Crystal record: Na3Sr2CaSb2Bi (Amm2)

The starting structure is a calculated one from the Open Quantum Materials Database.

Structure relaxed by PBEsol in our DFT code. Also run on that structure: the hybrid HSE06 (VASP) and r2SCAN (VASP). Relaxed separately: the machine-learned potential PET-OMat-S.

Computing times, on virtual CPUs of a shared AMD EPYC server
Method | k-points | One run
PBEsol (our DFT code) | 6×4×4 | 43 s on 1 CPU
r2SCAN (VASP) | 6×4×4 | not given
HISS (our DFT code) | 3×2×2 | 70 s on 1 CPU
HSE06 (VASP) | 3×2×2 | not given
PET-OMat-S | n/a | under 1 s on 1 CPU
One run is the wall time to compute the 9-atom cell from scratch, at fixed geometry with those k-points, plus any analysis of its bands, orbitals and charges, which differs between methods. Semilocal runs correct the energies, forces and stresses of HISS (our DFT code) and HSE06 (VASP) for a coarse k-mesh, and a single run's time leaves them out.

Spin-orbit coupling is left out of the properties listed below, though the crystal holds Bi and Sb. The HSE06 k-mesh is coarse, which can put its gap about 0.05 eV off.

Property | PBEsol | HSE06 | PET-OMat-S | r2SCAN
Band gap (eV) | 0.67 | 1.29 | n/a | 1.20
Formation energy (eV/atom) | −0.796 | n/a | −0.770 | n/a
Volume per atom (Å³) | 30.49 | n/a | 31.87 | n/a
Bulk modulus (GPa) | 31 | n/a | 28 | n/a
Harmonic-mean electron mass (m_e) | 0.102 | 0.140 | n/a | 0.210
Harmonic-mean hole mass (m_e) | 0.23 | 0.29 | n/a | 0.32
Shear modulus (GPa) | 23 | n/a | 20 | n/a
Debye temperature from elasticity (K) | 237 | n/a | 226 | n/a
Highest TO phonon at Γ (cm⁻¹) | 206 | n/a | 195 | n/a

In PBEsol the gap is direct; the valence edge is mainly Bi p and Sb p.

At 0 K, PBEsol finds no imaginary vibration at the zone centre.

The crystal is orthorhombic (Amm2). Its primitive cell in POSCAR format:
Na3Sr2CaSb2Bi
1.0
4.8 0 0
0 6.9722 4.0993
0 -6.9722 4.0993
Na Ca Sr Sb Bi
3 1 2 2 1
Direct
0 0.0002 0.0002
0 0.4892 0.2445
0 0.2445 0.4892
0.5 0.661 0.661
0.5 0.2414 0.818
0.5 0.818 0.2414
0 0.9031 0.5785
0 0.5785 0.9031
0.5 0.2508 0.2508